Crystal record: Ta3WMo4 (Cm)

This crystal was modelled from Nb3WMo4 (Cm; itself made from Mo by substitution) by replacing Nb by Ta.

VASP relaxed the cell in PBEsol, with PBE PAW potentials (Mo_sv, Ta_pv, W_sv), a 450 eV cutoff, Gaussian smearing of 0.1 eV. A copy was also relaxed with the machine-learned potential PET-MAD-S 1.6.

Computing times, on virtual CPUs of a shared server
Method | k-points | One run
PBEsol (VASP) | 8×8×7 | 2.5 min on 4 CPUs
r2SCAN (VASP) | 8×8×7 | 4.9 min on 6 CPUs
PET-MAD-S 1.6 | n/a | under 1 s on 1 CPU
One run is the wall time to compute the 8-atom cell from scratch, at fixed geometry with those k-points, plus any analysis of its bands, orbitals and charges, which differs between methods.

The density of states is a broadened average over interpolated bands, and can be 20% or more from the value at the Fermi level itself.

Property | Method and value
Formation energy (eV/atom) | PBEsol gives −0.112, PET-MAD-S 1.6 gives −0.098
Volume per atom (Å³) | PBEsol gives 16.15, PET-MAD-S 1.6 gives 16.52
Bulk modulus (GPa) | PET-MAD-S 1.6 gives 183
Density of states at E_F (states/eV per atom) | PBEsol gives 0.52

It has no band gap in PBEsol, and the states at the Fermi level are mainly Mo d and Ta d.

At 0 K, PET-MAD-S 1.6 finds no imaginary vibration in a supercell of 64 atoms.

{"space_group": "Cm (No. 8)", "abc_angstrom": [5.537, 9.005, 5.267], "angles": [90, 100.36, 90], "sites": [["Ta", "4b", 0.499, 0.2523, 0.5015], ["Ta", "2a", 0.629, 0, 0.2456], ["Mo", "4b", 0.2505, 0.2473, 0.9991], ["Mo", "2a", 0.1273, 0, 0.2493], ["Mo", "2a", 0.3733, 0, 0.7483], ["W", "2a", 0.8714, 0, 0.7557]]}